Co3Cu5 (P-3m1)

The starting structure is that of Cu (P6_3/mmc), with 3/8 of the Cu replaced by Co in one ordered arrangement.

Method
VASP relaxed the cell in PBEsol, with PBE PAW potentials (Co, Cu), a 500 eV cutoff, Gaussian smearing of 0.1 eV. A copy was also relaxed with the machine-learned potential MACE-MPA-0 and r2SCAN (VASP).

Computing times, on virtual CPUs of a shared server
Method | k-points | One run
PBEsol (VASP) | 16×16×2 | 2.6 min on 6 CPUs
r2SCAN (VASP) | 16×16×2 | 6.5 min on 16 CPUs
MACE-MPA-0 | n/a | under 1 s on 1 CPU
One run is the wall time to compute the 8-atom cell from scratch, at fixed geometry with those k-points, plus any analysis of its bands, orbitals and charges, which differs between methods.

The density of states is a broadened average over interpolated bands, and can be 20% or more from the value at the Fermi level itself. The spins were started parallel, and another order may lie lower.

Structure
The crystal is trigonal (P-3m1). Its primitive cell in POSCAR format:
Co3Cu5
1.0
2.4875 0 0
-1.2438 2.1543 0
0 0 16.3751
Co Cu
3 5
Direct
0.3333 0.6667 0.8807
0 0 0
0.6667 0.3333 0.1193
0 0 0.7545
0 0 0.2455
0.3333 0.6667 0.373
0 0 0.5
0.6667 0.3333 0.627

Properties
Property | Method and value
Formation energy (eV/atom) | PBEsol gives 0.044, MACE-MPA-0 gives 0.032
Bulk modulus (GPa) | MACE-MPA-0 gives 144
Density of states within 0.4 eV of E_F (states/eV per atom) | PBEsol gives 0.66, r2SCAN gives 0.52

Stability
At 0 K, MACE-MPA-0 finds no imaginary vibration at the zone centre. In PBEsol it is unstable against its elements.